Relaxed structures: Hf2Au

One point defect at a time was put into strained Hf2Au: Hf vacancy; Au vacancy; H interstitial. The perfect cell has 27 atoms. Its lattice was held, and the atoms relaxed.

Hf2Au (I4/mmm), under -0.75% of biaxial strain in the (001) plane, relaxed in PBEsol:
{"group": "I4/mmm", "cell": {"a": 3.185, "c": 11.669}, "sites": [["Au", "2a", 0, 0, 0], ["Hf", "4e", 0, 0, 0.3379]]}

A neutral Hf vacancy in Hf2Au (I4/mmm), under -0.75% of biaxial strain in the (001) plane, 27-atom cell, relaxed in PBEsol:
{"group": "I4mm", "cell": {"a": 9.555, "c": 11.669}, "sites": [["Au", "2a", 0, 0, 0.9979], ["Au", "8c", 0.1726, 0.1726, 0.492], ["Au", "8d", 0, 0.3355, 0.0095], ["Hf", "2a", 0, 0, 0.3444], ["Hf", "8c", 0.165, 0.165, 0.8388], ["Hf", "8c", 0.1668, 0.1668, 0.1654], ["Hf", "8d", 0, 0.3232, 0.6581], ["Hf", "8d", 0, 0.3383, 0.3351]]}

A neutral Au vacancy in Hf2Au (I4/mmm), under -0.75% of biaxial strain in the (001) plane, 27-atom cell, relaxed in PBEsol:
{"group": "I4/mmm", "cell": {"a": 9.555, "c": 11.669}, "sites": [["Au", "8h", 0.1667, 0.1667, 0.5], ["Au", "8i", 0, 0.3382, 0], ["Hf", "4e", 0, 0, 0.3358], ["Hf", "16m", 0.1645, 0.1645, 0.1591], ["Hf", "16n", 0, 0.3323, 0.3366]]}

A neutral H interstitial in Hf2Au (I4/mmm), under -0.75% of biaxial strain in the (001) plane, 27-atom cell, relaxed in PBEsol:
{"group": "I-4m2", "cell": {"a": 9.555, "c": 11.669}, "sites": [["Au", "2d", 0, 0.5, 0.75], ["Au", "8h", 0.167, 0.333, 0.25], ["Au", "8i", 0, 0.1672, 0.7518], ["H", "2b", 0, 0, 0.5], ["Hf", "4f", 0, 0.5, 0.0878], ["Hf", "8i", 0, 0.1668, 0.0877], ["Hf", "8i", 0, 0.1722, 0.4077], ["Hf", "16j", 0.1662, 0.3331, 0.5878]]}
